Crystal record: KMgScH6 (P-6m2)

This crystal was built from KMgYH6 (P3m1; itself made from Eu2MgH6 by substitution) by replacing Y by Sc.

Method
Structure relaxed by r2SCAN in the program VASP. Also run on that structure: the hybrid HSE06 (VASP). Relaxed separately: PBEsol (VASP) and the machine-learned potential MACE-MPA-0.

Computing times, on virtual CPUs of a shared Intel Xeon server
Method | k-points | One run
r2SCAN (VASP) | 6×6×7 | not given
r2SCAN (GPAW) | 6×6×7 | 1.8 min on 2 CPUs
PBEsol (VASP) | 6×6×7 | not given
rSCAN (VASP) | 6×6×7 | not given
HSE06 (VASP) | 3×3×4 | not given
MACE-MPA-0 | n/a | under 1 s on 1 CPU
One run is the wall time to compute the 9-atom cell from scratch, at fixed geometry with those k-points, plus any analysis of its bands, orbitals and charges, which differs between methods.

The cell's proportions changed by 27% as it relaxed. A machine-learned potential finds that this structure, once disturbed, distorts and gains at least 135 meV per atom.

Structure
The crystal is hexagonal (P-6m2). Its primitive cell in POSCAR format:
KMgScH6
1.0
5.7951 0 0
-2.8975 5.0187 0
0 0 3.154
H Mg K Sc
6 1 1 1
Direct
0.86 0.14 0.7222
0.28 0.14 0.7222
0.86 0.72 0.7222
0.2099 0.7901 0.2222
0.5803 0.7901 0.2222
0.2099 0.4197 0.2222
0 0 0.2222
0.6667 0.3333 0.2222
0.3333 0.6667 0.7222

K has 6 H at 2.50 Å; Sc has 6 H at 2.01 Å.

Stability
At 0 K, MACE-MPA-0 finds it unstable, with imaginary vibration at the zone centre (down to 699i cm⁻¹).

Properties
Property | r2SCAN | HSE06 | PBEsol | MACE-MPA-0
Band gap (eV) | 1.48 | 2.08 | 0.85 | n/a
Formation energy (eV/atom) | −0.210 | n/a | −0.195 | −0.204
Volume per atom (Å³) | 10.19 | n/a | 9.75 | 10.25
Harmonic-mean electron mass (m_e) | 0.694 | n/a | 0.560 | n/a
Harmonic-mean hole mass (m_e) | 0.70 | n/a | 0.50 | n/a

In r2SCAN the gap is indirect; the valence edge is mainly H s; the conduction edge is mainly Sc d.